Relaxed structures: GdN

Biaxial strain was applied to GdN in the (001) plane. Positive strain is tensile. The atoms and the rest of the lattice relaxed, so that the only stress is the imposed one.

GdN (Fm-3m), -1.5% biaxial strain in the (001) plane, spin-polarized, relaxed in PBEsol (VASP):
{"group": "I4/mmm", "cell": {"a": 3.43, "c": 4.962}, "sites": [["Gd", "2a", 0, 0, 0], ["N", "2b", 0, 0, 0.5]]}

GdN (Fm-3m), -3% biaxial strain in the (001) plane, spin-polarized, relaxed in PBEsol (VASP):
{"group": "I4/mmm", "cell": {"a": 3.378, "c": 5.002}, "sites": [["Gd", "2a", 0, 0, 0], ["N", "2b", 0, 0, 0.5]]}

GdN (Fm-3m), -4.5% biaxial strain in the (001) plane, spin-polarized, relaxed in PBEsol (VASP):
{"group": "I4/mmm", "cell": {"a": 3.326, "c": 5.042}, "sites": [["Gd", "2a", 0, 0, 0], ["N", "2b", 0, 0, 0.5]]}

GdN (Fm-3m), -4.5% biaxial strain in the (001) plane, other dimensions held, spin-polarized, relaxed in PBEsol (VASP):
{"group": "I4/mmm", "cell": {"a": 3.326, "c": 4.925}, "sites": [["Gd", "2a", 0, 0, 0], ["N", "2b", 0, 0, 0.5]]}
